Relaxed structures: Ir2Co5

The amount of Rh in Ir2Co5 was varied, by putting it in place of one Co atom (site 2 of 3) in cells of 28 and 7 atoms. In each cell the atoms and the lattice relaxed.

Rh substituting for Co (site 2 of 3) in Ir2Co5 (R-3m), 5% Rh, spin-polarized, relaxed in PBEsol:
{"group": "R-3m", "cell": {"a": 5.18, "c": 42.943}, "sites": [["Co", "6c", 0, 0, 0.1444], ["Co", "6c", 0, 0, 0.2881], ["Co", "9e", 0, 0.5, 0], ["Co", "18h", 0.0011, 0.5005, 0.8554], ["Co", "18h", 0.0094, 0.5047, 0.2873], ["Ir", "6c", 0, 0, 0.4287], ["Ir", "18h", 0.0001, 0.5001, 0.4283], ["Rh", "3a", 0, 0, 0]]}

Rh substituting for Co (site 2 of 3) in Ir2Co5 (R-3m), 20% Rh, spin-polarized, relaxed in PBEsol:
7
Lattice="2.6092 0 0 -1.3046 -2.2597 0 0 1.5064 -14.4526" pbc="T T T"
Co 0 0 -12.373
Ir 1.305 0.753 -10.291
Co 1.305 -0.753 -8.17
Co 0 0 -6.282
Ir 0 -1.506 -4.161
Co 1.305 -0.753 -2.079
Rh 0 0 0
